Relaxed structures: CaCu2In

In CaCu2In, a fraction x of the Ca atoms was replaced by Ba. Every composition used one cell of 8 atoms with 2 of these sites, and the atoms and the lattice relaxed.

CaCu2In (Pmma), relaxed in HSE06:
{"group": "Pmma", "cell": {"a": 5.251, "b": 4.126, "c": 7.315}, "sites": [["Ca", "2e", 0.25, 0, 0.701], ["Cu", "2b", 0, 0.5, 0], ["Cu", "2e", 0.25, 0, 0.1021], ["In", "2f", 0.25, 0.5, 0.3464]]}

CaCu2In (Pmma), relaxed in HSE12s:
{"group": "Pmma", "cell": {"a": 5.274, "b": 4.15, "c": 7.341}, "sites": [["Ca", "2e", 0.25, 0, 0.6995], ["Cu", "2b", 0, 0.5, 0], ["Cu", "2e", 0.25, 0, 0.1026], ["In", "2f", 0.25, 0.5, 0.3453]]}

BaCaCu4In2 (Pmm2), relaxed in PBEsol:
{"group": "Pmm2", "cell": {"a": 4.079, "b": 5.399, "c": 7.512}, "sites": [["Ba", "1b", 0, 0.5, 0.6896], ["Ca", "1a", 0, 0, 0.2997], ["Cu", "1a", 0, 0, 0.9208], ["Cu", "1b", 0, 0.5, 0.0918], ["Cu", "2h", 0.5, 0.2387, 0.0071], ["In", "1c", 0.5, 0, 0.6687], ["In", "1d", 0.5, 0.5, 0.3153]]}

BaCaCu4In2 (Pmm2), relaxed in HSE06:
{"group": "Pmm2", "cell": {"a": 4.22, "b": 5.538, "c": 7.603}, "sites": [["Ba", "1b", 0, 0.5, 0.6883], ["Ca", "1a", 0, 0, 0.3012], ["Cu", "1a", 0, 0, 0.9135], ["Cu", "1b", 0, 0.5, 0.0998], ["Cu", "2h", 0.5, 0.2366, 0.0073], ["In", "1c", 0.5, 0, 0.6703], ["In", "1d", 0.5, 0.5, 0.3123]]}

BaCaCu4In2 (Pmm2), relaxed in HSE12s:
{"group": "Pmm2", "cell": {"a": 4.25, "b": 5.564, "c": 7.624}, "sites": [["Ba", "1b", 0, 0.5, 0.687], ["Ca", "1a", 0, 0, 0.3028], ["Cu", "1a", 0, 0, 0.9123], ["Cu", "1b", 0, 0.5, 0.1012], ["Cu", "2h", 0.5, 0.2364, 0.0072], ["In", "1c", 0.5, 0, 0.671], ["In", "1d", 0.5, 0.5, 0.3114]]}

BaCu2In (Pmma), relaxed in PBEsol:
{"group": "Pmma", "cell": {"a": 5.609, "b": 4.086, "c": 7.872}, "sites": [["Ba", "2e", 0.25, 0, 0.6787], ["Cu", "2b", 0, 0.5, 0], ["Cu", "2e", 0.25, 0, 0.0701], ["In", "2f", 0.25, 0.5, 0.2925]]}

BaCu2In (Pmma), relaxed in HSE12s:
{"group": "Pmma", "cell": {"a": 5.793, "b": 4.295, "c": 7.981}, "sites": [["Ba", "2e", 0.25, 0, 0.678], ["Cu", "2b", 0, 0.5, 0], ["Cu", "2e", 0.25, 0, 0.0836], ["In", "2f", 0.25, 0.5, 0.29]]}
